Relaxed structures: Ir2Ni12CuAg

In Ir2Ni12CuAg, every Ir atom was replaced by Co, Zn, Rh or Pd. Each began in the structure of Ir2Ni12CuAg, and the atoms and the lattice relaxed within its symmetry.

Co2Ni12CuAg (Cmmm), spin-polarized, relaxed in PBEsol (VASP):
{"group": "Cmmm", "cell": {"a": 6.998, "b": 9.927, "c": 4.99}, "sites": [["Ag", "2d", 0, 0, 0.5], ["Co", "2a", 0, 0, 0], ["Co", "2c", 0, 0.5, 0.5], ["Cu", "2b", 0, 0.5, 0], ["Ni", "4i", 0, 0.2444, 0], ["Ni", "4j", 0, 0.2558, 0.5], ["Ni", "16r", 0.2436, 0.3721, 0.2451]]}

Rh2Ni12CuAg (Cmmm), spin-polarized, relaxed in PBEsol (VASP):
{"group": "Cmmm", "cell": {"a": 7.016, "b": 10.127, "c": 5.095}, "sites": [["Ag", "2d", 0, 0, 0.5], ["Cu", "2b", 0, 0.5, 0], ["Ni", "4i", 0, 0.2478, 0], ["Ni", "4j", 0, 0.2533, 0.5], ["Ni", "16r", 0.2445, 0.369, 0.2445], ["Rh", "2a", 0, 0, 0], ["Rh", "2c", 0, 0.5, 0.5]]}

Pd2Ni12CuAg (Cmmm), spin-polarized, relaxed in PBEsol (VASP):
{"group": "Cmmm", "cell": {"a": 6.964, "b": 10.271, "c": 5.113}, "sites": [["Ag", "2d", 0, 0, 0.5], ["Cu", "2b", 0, 0.5, 0], ["Ni", "4i", 0, 0.2492, 0], ["Ni", "4j", 0, 0.2513, 0.5], ["Ni", "16r", 0.2444, 0.3665, 0.2449], ["Pd", "2a", 0, 0, 0], ["Pd", "2c", 0, 0.5, 0.5]]}
